Relaxed structures: HfZrMo2Si2

In HfZrMo2Si2, every Hf atom was replaced by Ti or Nb. Each began in the structure of HfZrMo2Si2, and the atoms and the lattice relaxed within its symmetry.

HfZrMo2Si2 (Pmn21), relaxed in r2SCAN+SOC:
{"group": "Pmn2_1", "cell": {"a": 3.504, "b": 6.957, "c": 8.193}, "sites": [["Hf", "2a", 0, 0.2943, 0.6679], ["Mo", "2a", 0, 0.3829, 0.0615], ["Mo", "2a", 0, 0.8817, 0.4384], ["Si", "2a", 0, 0.0051, 0.1369], ["Si", "2a", 0, 0.5076, 0.3627], ["Zr", "2a", 0, 0.7932, 0.8326]]}

HfZrMo2Si2 (Pmn21), relaxed in HSE06:
{"group": "Pmn2_1", "cell": {"a": 3.491, "b": 6.948, "c": 8.171}, "sites": [["Hf", "2a", 0, 0.2951, 0.6677], ["Mo", "2a", 0, 0.3822, 0.0613], ["Mo", "2a", 0, 0.8812, 0.4386], ["Si", "2a", 0, 0.0057, 0.1367], ["Si", "2a", 0, 0.5067, 0.3632], ["Zr", "2a", 0, 0.7943, 0.8326]]}

ZrTiMo2Si2 (Pmn21), relaxed in PBEsol:
{"group": "Pmn2_1", "cell": {"a": 3.405, "b": 6.834, "c": 8.099}, "sites": [["Mo", "2a", 0, 0.3854, 0.0629], ["Mo", "2a", 0, 0.8803, 0.4384], ["Si", "2a", 0, 0.512, 0.3581], ["Si", "2a", 0, 0.9954, 0.1382], ["Ti", "2a", 0, 0.297, 0.6681], ["Zr", "2a", 0, 0.792, 0.8343]]}

ZrTiMo2Si2 (Pmn21), relaxed in r2SCAN+SOC:
{"group": "Pmn2_1", "cell": {"a": 3.438, "b": 6.872, "c": 8.135}, "sites": [["Mo", "2a", 0, 0.386, 0.0625], ["Mo", "2a", 0, 0.8807, 0.4388], ["Si", "2a", 0, 0.5123, 0.3586], ["Si", "2a", 0, 0.9959, 0.1378], ["Ti", "2a", 0, 0.2969, 0.6684], ["Zr", "2a", 0, 0.7918, 0.834]]}

ZrTiMo2Si2 (Pmn21), relaxed in HSE06:
{"group": "Pmn2_1", "cell": {"a": 3.42, "b": 6.847, "c": 8.103}, "sites": [["Mo", "2a", 0, 0.3865, 0.0624], ["Mo", "2a", 0, 0.8802, 0.4388], ["Si", "2a", 0, 0.5114, 0.3588], ["Si", "2a", 0, 0.9955, 0.1375], ["Ti", "2a", 0, 0.2982, 0.6684], ["Zr", "2a", 0, 0.7931, 0.834]]}

ZrNbMo2Si2 (Pmn21), relaxed in PBEsol:
{"group": "Pmn2_1", "cell": {"a": 3.429, "b": 6.839, "c": 8.106}, "sites": [["Mo", "2a", 0, 0.3853, 0.0626], ["Mo", "2a", 0, 0.8822, 0.4379], ["Nb", "2a", 0, 0.2911, 0.6683], ["Si", "2a", 0, 0.5119, 0.3592], ["Si", "2a", 0, 0.9993, 0.1382], ["Zr", "2a", 0, 0.7905, 0.8338]]}

ZrNbMo2Si2 (Pmn21), relaxed in r2SCAN+SOC:
{"group": "Pmn2_1", "cell": {"a": 3.459, "b": 6.873, "c": 8.149}, "sites": [["Mo", "2a", 0, 0.3857, 0.062], ["Mo", "2a", 0, 0.8826, 0.4386], ["Nb", "2a", 0, 0.2914, 0.6685], ["Si", "2a", 0, 0.5124, 0.3593], ["Si", "2a", 0, 0.9989, 0.1381], ["Zr", "2a", 0, 0.7904, 0.8334]]}

ZrNbMo2Si2 (Pmn21), relaxed in HSE06:
{"group": "Pmn2_1", "cell": {"a": 3.44, "b": 6.848, "c": 8.119}, "sites": [["Mo", "2a", 0, 0.3855, 0.0617], ["Mo", "2a", 0, 0.8819, 0.4392], ["Nb", "2a", 0, 0.2929, 0.6682], ["Si", "2a", 0, 0.5116, 0.3593], ["Si", "2a", 0, 0.9979, 0.1382], ["Zr", "2a", 0, 0.7914, 0.8335]]}

ZrTiMo2Si2 (Pmn21), held on the lattice of HfZrMo2Si2, relaxed in r2SCAN:
{"group": "Pmn2_1", "cell": {"a": 3.503, "b": 6.96, "c": 8.196}, "sites": [["Mo", "2a", 0, 0.3853, 0.0615], ["Mo", "2a", 0, 0.8801, 0.4395], ["Si", "2a", 0, 0.5123, 0.3586], ["Si", "2a", 0, 0.9969, 0.1379], ["Ti", "2a", 0, 0.2971, 0.6688], ["Zr", "2a", 0, 0.7919, 0.8336]]}

ZrTiMo2Si2 (Pmn21), held on the lattice of HfZrMo2Si2, relaxed in PBEsol:
{"group": "Pmn2_1", "cell": {"a": 3.474, "b": 6.922, "c": 8.153}, "sites": [["Mo", "2a", 0, 0.3846, 0.0618], ["Mo", "2a", 0, 0.8797, 0.4394], ["Si", "2a", 0, 0.5121, 0.358], ["Si", "2a", 0, 0.9965, 0.1384], ["Ti", "2a", 0, 0.297, 0.6685], ["Zr", "2a", 0, 0.7917, 0.834]]}

ZrTiMo2Si2 (Pmn21), held on the lattice of HfZrMo2Si2, relaxed in r2SCAN+SOC:
{"group": "Pmn2_1", "cell": {"a": 3.504, "b": 6.957, "c": 8.193}, "sites": [["Mo", "2a", 0, 0.3854, 0.0615], ["Mo", "2a", 0, 0.8802, 0.4396], ["Si", "2a", 0, 0.5123, 0.3586], ["Si", "2a", 0, 0.9969, 0.1379], ["Ti", "2a", 0, 0.297, 0.6689], ["Zr", "2a", 0, 0.7918, 0.8336]]}

ZrTiMo2Si2 (Pmn21), held on the lattice of HfZrMo2Si2, relaxed in HSE06:
{"group": "Pmn2_1", "cell": {"a": 3.49, "b": 6.948, "c": 8.171}, "sites": [["Mo", "2a", 0, 0.3859, 0.0615], ["Mo", "2a", 0, 0.8795, 0.4395], ["Si", "2a", 0, 0.5115, 0.359], ["Si", "2a", 0, 0.9966, 0.1375], ["Ti", "2a", 0, 0.2987, 0.6689], ["Zr", "2a", 0, 0.7933, 0.8336]]}
